Relaxed structures from a DFT study of SiGe (F-43m) with P on 1.56% of the Si sites (3.7×10²⁰ cm⁻³); ordered alloy, periodic array of neutral dopants, at the undoped r2SCAN lattice

They can include metastable forms, forms that only their symmetry keeps from distorting, and reference structures, such as a clean host or a free molecule. Many lattices were held, and may come from another functional.

A doped cell (64 Ge, 1 P and 63 Si atoms), relaxed in r2SCAN on the undoped crystal's lattice:
128
Lattice="0 11.0936 11.0936 11.0936 0 11.0936 11.0936 11.0936 0" pbc="T T T"
Ge 0.001 -0.001 -0.001
Ge 2.774 2.774 0.001
Ge 5.546 5.547 0.003
Ge 8.32 8.319 0.001
Si 1.39 1.383 1.383
Si 4.161 4.159 1.387
Si 6.935 6.933 1.387
Si 9.71 9.704 1.383
Ge 2.774 0.001 2.774
Ge 0.01 2.772 2.772
Ge 5.547 2.774 2.774
Ge 2.776 5.547 2.773
Ge 8.32 5.547 2.774
Ge 5.546 8.318 2.773
Ge 11.093 8.319 2.774
Ge 8.321 11.083 2.772
Si 9.708 12.479 4.142
Si 4.161 1.387 4.159
Si 1.392 4.16 4.16
Si 6.933 4.16 4.16
Si 4.161 6.933 4.161
Si 9.706 6.933 4.159
Si 6.933 9.702 4.16
Si 12.48 9.707 4.157
Ge 5.546 0.003 5.547
Ge 2.776 2.773 5.547
Ge 8.32 2.774 5.547
Ge 0.01 5.548 5.548
Ge 5.547 5.547 5.547
Ge 11.091 5.547 5.547
Ge 2.774 8.319 5.546
Ge 8.321 8.318 5.547
Ge 5.546 11.083 5.548
Ge 13.87 8.317 5.551
Ge 11.091 11.097 5.551
Ge 8.33 13.857 5.557
Si 6.935 1.387 6.933
Si 4.161 4.161 6.933
Si 9.706 4.159 6.933
Si 1.39 6.937 6.937
Si 6.932 6.933 6.933
Si 12.479 6.932 6.932
Si 4.157 9.704 6.937
Si 9.706 9.705 6.932
Si 15.255 9.708 6.932
Si 6.915 12.479 6.935
Si 12.482 12.482 6.932
Si 9.708 15.272 6.935
Ge 8.32 0.001 8.319
Ge 5.546 2.773 8.318
Ge 11.093 2.774 8.319
Ge 2.774 5.546 8.319
Ge 8.321 5.547 8.318
Ge 13.87 5.551 8.317
Ge 0.001 8.321 8.321
Ge 5.547 8.319 8.319
Ge 11.094 8.321 8.321
Ge 16.636 8.317 8.317
Ge 2.773 11.093 8.321
Ge 8.325 11.097 8.317
Ge 13.866 11.093 8.321
Ge 5.546 13.866 8.33
Ge 11.091 13.863 8.317
Ge 8.321 16.642 8.33
Si 9.71 1.383 9.704
Si 6.933 4.16 9.702
Si 12.48 4.157 9.707
Si 4.157 6.937 9.704
Si 9.706 6.932 9.705
Si 15.255 6.932 9.708
Si 1.387 9.707 9.707
Si 6.931 9.707 9.707
Si 12.48 9.707 9.707
Si 18.03 9.707 9.707
Si 4.157 12.477 9.71
Si 9.706 12.482 9.708
Si 15.255 12.482 9.705
Si 6.933 15.254 9.712
Si 12.48 15.257 9.707
Si 9.71 18.031 9.71
Ge 8.321 2.772 11.083
Ge 5.546 5.548 11.083
Ge 11.091 5.551 11.097
Ge 2.773 8.321 11.093
Ge 8.325 8.317 11.097
Ge 13.866 8.321 11.093
Ge 5.547 11.094 11.094
Ge 11.094 11.093 11.093
Ge 16.636 11.097 11.097
Ge 8.321 13.867 11.096
Ge 13.87 13.863 11.097
Ge 11.093 16.64 11.094
Si 9.708 4.142 12.479
Si 6.915 6.935 12.479
Si 12.482 6.932 12.482
Si 4.157 9.71 12.477
Si 9.706 9.708 12.482
Si 15.255 9.705 12.482
Si 6.932 12.481 12.481
Si 12.479 12.482 12.482
Si 18.046 12.479 12.479
Si 9.706 15.255 12.481
Si 15.253 15.272 12.479
Si 12.477 18.031 12.477
Ge 8.33 5.557 13.857
Ge 5.546 8.33 13.866
Ge 11.091 8.317 13.863
Ge 8.321 11.096 13.867
Ge 13.87 11.097 13.863
Ge 11.091 13.867 13.867
Ge 16.631 13.857 13.857
Ge 13.857 16.642 13.866
Si 15.253 18.028 15.235
Si 9.708 6.935 15.272
Si 6.933 9.712 15.254
Si 12.48 9.707 15.257
Si 9.706 12.481 15.255
Si 15.253 12.479 15.272
Si 12.475 15.254 15.254
P 18.027 15.254 15.254
Ge 8.321 8.33 16.642
Ge 11.093 11.094 16.64
Ge 13.857 13.866 16.642
Ge 16.631 16.65 16.65
Si 9.71 9.71 18.031
Si 12.477 12.477 18.031
Si 15.253 15.235 18.028
Si 18.046 18.028 18.028
